Relaxed structures: CoPdP

Films of CoPdP with (100) faces were cut to different thicknesses. Each has the bulk's composition, and bare surfaces. The in-plane lattice was held at the bulk's, and all atoms relaxed.

CoPdP (P4/nmm), relaxed in r2SCAN (our DFT code):
{"group": "P4/nmm", "origin": 2, "cell": {"a": 3.584, "c": 5.8}, "sites": [["Co", "2a", 0.25, 0.75, 0], ["P", "2c", 0.25, 0.25, 0.2192], ["Pd", "2c", 0.25, 0.25, 0.6191]]}

CoPdP (P4/nmm), relaxed in PBEsol (GPAW):
{"group": "P4/nmm", "origin": 2, "cell": {"a": 3.562, "c": 5.8}, "sites": [["Co", "2a", 0.25, 0.75, 0], ["P", "2c", 0.25, 0.25, 0.2234], ["Pd", "2c", 0.25, 0.25, 0.6224]]}

CoPdP (P4/nmm), relaxed in r2SCAN+rVV10 (our DFT code):
{"group": "P4/nmm", "origin": 2, "cell": {"a": 3.57, "c": 5.789}, "sites": [["Co", "2a", 0.25, 0.75, 0], ["P", "2c", 0.25, 0.25, 0.2201], ["Pd", "2c", 0.25, 0.25, 0.6198]]}

The (100) surface of CoPdP (P4/nmm), 3.6 Å film, relaxed in r2SCAN (our DFT code):
6
Lattice="3.5839 0 0 0 5.8003 0 0 0 14.7762" pbc="T T F"
Co 1.792 0.081 6.518
P 0 1.275 6.588
Pd 0 3.647 6.688
Pd 1.792 2.153 8.089
P 1.792 4.525 8.189
Co 0 5.719 8.258

The (100) surface of CoPdP (P4/nmm), 3.6 Å film, relaxed in PBEsol (GPAW):
6
Lattice="3.5616 0 0 0 5.8004 0 0 0 14.7762" pbc="T T F"
Co 1.781 0.048 6.51
P 0 1.295 6.56
Pd 0 3.671 6.719
Pd 1.781 2.129 8.057
P 1.781 4.505 8.216
Co 0 5.753 8.266

The (100) surface of CoPdP (P4/nmm), 3.6 Å film, relaxed in r2SCAN+rVV10 (our DFT code):
6
Lattice="3.57 0 0 0 5.7876 0 0 0 14.7762" pbc="T T F"
Co 1.785 0.069 6.516
P 0 1.274 6.575
Pd 0 3.646 6.691
Pd 1.785 2.142 8.085
P 1.785 4.514 8.201
Co 0 5.718 8.26

The (100) surface of CoPdP (P4/nmm), 5.3 Å film, relaxed in r2SCAN (our DFT code):
9
Lattice="3.5839 0 0 0 5.8003 0 0 0 16.5525" pbc="T T F"
P 0 1.241 6.439
Co 1.792 0.066 6.548
Pd 0 3.6 6.704
Co 0 0.019 8.276
Pd 1.792 2.143 8.276
P 1.792 4.524 8.276
Pd 0 3.6 9.849
Co 1.792 0.066 10.004
P 0 1.241 10.113

The (100) surface of CoPdP (P4/nmm), 5.3 Å film, relaxed in PBEsol (GPAW):
9
Lattice="3.5616 0 0 0 5.8004 0 0 0 16.5525" pbc="T T F"
P 0 1.267 6.439
Co 1.781 0.052 6.54
Pd 0 3.614 6.739
Co 0 0.029 8.276
Pd 1.781 2.107 8.276
P 1.781 4.5 8.276
Pd 0 3.614 9.813
Co 1.781 0.052 10.012
P 0 1.267 10.113

The (100) surface of CoPdP (P4/nmm), 5.3 Å film, relaxed in r2SCAN+rVV10 (our DFT code):
9
Lattice="3.57 0 0 0 5.7876 0 0 0 16.5525" pbc="T T F"
P 0 1.243 6.437
Co 1.785 0.06 6.547
Pd 0 3.597 6.711
Co 0 0.024 8.276
Pd 1.785 2.131 8.276
P 1.785 4.511 8.276
Pd 0 3.597 9.842
Co 1.785 0.06 10.006
P 0 1.243 10.116

The (100) surface of CoPdP (P4/nmm), 7.1 Å film, relaxed in r2SCAN (our DFT code):
12
Lattice="3.5839 0 0 0 5.8003 0 0 0 18.3287" pbc="T T F"
Co 1.792 0.156 6.516
P 0 1.324 6.479
Pd 0 3.68 6.71
P 1.792 4.569 8.165
Co 0 0.063 8.292
Pd 1.792 2.213 8.276
Co 1.792 5.737 10.037
Pd 0 3.587 10.053
P 0 1.232 10.164
Pd 1.792 2.121 11.618
P 1.792 4.476 11.849
Co 0 5.644 11.813

The (100) surface of CoPdP (P4/nmm), 7.1 Å film, relaxed in PBEsol (GPAW):
12
Lattice="3.5616 0 0 0 5.8004 0 0 0 18.3287" pbc="T T F"
Co 1.781 0.13 6.52
P 0 1.337 6.486
Pd 0 3.677 6.747
P 1.781 4.536 8.184
Co 0 0.062 8.293
Pd 1.781 2.178 8.292
Pd 0 3.622 10.036
Co 1.781 5.738 10.035
P 0 1.264 10.145
Pd 1.781 2.123 11.582
P 1.781 4.463 11.842
Co 0 5.67 11.809

The (100) surface of CoPdP (P4/nmm), 7.1 Å film, relaxed in r2SCAN+rVV10 (our DFT code):
12
Lattice="3.57 0 0 0 5.7876 0 0 0 18.3287" pbc="T T F"
Co 1.785 0.143 6.52
P 0 1.318 6.478
Pd 0 3.667 6.72
P 1.785 4.549 8.174
Co 0 0.061 8.293
Pd 1.785 2.197 8.286
Pd 0 3.591 10.043
Co 1.785 5.727 10.036
P 0 1.238 10.154
Pd 1.785 2.121 11.609
Co 0 5.645 11.809
P 1.785 4.47 11.851

The (100) surface of CoPdP (P4/nmm), 8.9 Å film, relaxed in r2SCAN (our DFT code):
15
Lattice="3.5839 0 0 0 5.8003 0 0 0 20.1049" pbc="T T F"
P 0 1.266 6.449
Co 1.792 0.091 6.517
Pd 0 3.607 6.727
P 1.792 4.524 8.188
Co 0 0.008 8.272
Pd 1.792 2.167 8.315
P 0 1.253 10.052
Pd 0 3.576 10.052
Co 1.792 5.745 10.052
Co 0 0.008 11.833
Pd 1.792 2.167 11.79
P 1.792 4.524 11.917
Pd 0 3.607 13.377
Co 1.792 0.091 13.588
P 0 1.266 13.656

The (100) surface of CoPdP (P4/nmm), 8.9 Å film, relaxed in PBEsol (GPAW):
15
Lattice="3.5616 0 0 0 5.8004 0 0 0 20.1049" pbc="T T F"
Co 1.781 0.076 6.52
P 0 1.287 6.456
Pd 0 3.615 6.769
P 1.781 4.503 8.206
Co 0 0.017 8.277
Pd 1.781 2.143 8.326
P 0 1.279 10.052
Pd 0 3.598 10.052
Co 1.781 5.744 10.052
Co 0 0.017 11.828
Pd 1.781 2.143 11.779
P 1.781 4.503 11.899
Pd 0 3.615 13.336
Co 1.781 0.076 13.585
P 0 1.287 13.649

The (100) surface of CoPdP (P4/nmm), 8.9 Å film, relaxed in r2SCAN+rVV10 (our DFT code):
15
Lattice="3.57 0 0 0 5.7876 0 0 0 20.1049" pbc="T T F"
P 0 1.266 6.449
Co 1.785 0.083 6.522
Pd 0 3.601 6.742
P 1.785 4.51 8.198
Co 0 0.012 8.276
Pd 1.785 2.157 8.326
P 0 1.258 10.052
Pd 0 3.578 10.052
Co 1.785 5.733 10.052
Co 0 0.012 11.829
Pd 1.785 2.157 11.779
P 1.785 4.51 11.907
Pd 0 3.601 13.363
Co 1.785 0.083 13.583
P 0 1.266 13.656
